Relaxed structures: Cs2MnS2

A uniaxial stress strained Cs2MnS2 along [001]. Positive strain is tensile. The atoms and the rest of the lattice relaxed, so that the only stress is the imposed one.

Cs2MnS2 (Ibam), spin-polarized, relaxed in PBEsol (VASP):
{"group": "Ibam", "cell": {"a": 7.224, "b": 13.729, "c": 6.39}, "sites": [["Cs", "8j", 0.1641, 0.3509, 0.5], ["Mn", "4a", 0, 0, 0.25], ["S", "8j", 0.1747, 0.0942, 0.5]]}

Cs2MnS2 (Ibam), -1.5% uniaxial strain along [001], spin-polarized, relaxed in PBEsol (VASP):
{"group": "Ibam", "cell": {"a": 7.276, "b": 13.746, "c": 6.295}, "sites": [["Cs", "8j", 0.1635, 0.351, 0.5], ["Mn", "4a", 0, 0, 0.25], ["S", "8j", 0.1753, 0.0945, 0.5]]}

Cs2MnS2 (Ibam), -0.75% uniaxial strain along [001], spin-polarized, relaxed in PBEsol (VASP):
{"group": "Ibam", "cell": {"a": 7.249, "b": 13.738, "c": 6.342}, "sites": [["Cs", "8j", 0.1638, 0.3509, 0.5], ["Mn", "4a", 0, 0, 0.25], ["S", "8j", 0.175, 0.0944, 0.5]]}

Cs2MnS2 (Ibam), +0.75% uniaxial strain along [001], spin-polarized, relaxed in PBEsol (VASP):
{"group": "Ibam", "cell": {"a": 7.201, "b": 13.72, "c": 6.438}, "sites": [["Cs", "8j", 0.1643, 0.3509, 0.5], ["Mn", "4a", 0, 0, 0.25], ["S", "8j", 0.1744, 0.0941, 0.5]]}

Cs2MnS2 (Ibam), +1.5% uniaxial strain along [001], spin-polarized, relaxed in PBEsol (VASP):
{"group": "Ibam", "cell": {"a": 7.179, "b": 13.71, "c": 6.486}, "sites": [["Cs", "8j", 0.1645, 0.3509, 0.5], ["Mn", "4a", 0, 0, 0.25], ["S", "8j", 0.174, 0.0939, 0.5]]}

Cs2MnS2 (Ibam), +1.5% uniaxial strain along [001], other dimensions held, spin-polarized, relaxed in PBEsol (VASP):
{"group": "Ibam", "cell": {"a": 7.224, "b": 13.729, "c": 6.486}, "sites": [["Cs", "8j", 0.1649, 0.3512, 0.5], ["Mn", "4a", 0, 0, 0.25], ["S", "8j", 0.1734, 0.0938, 0.5]]}
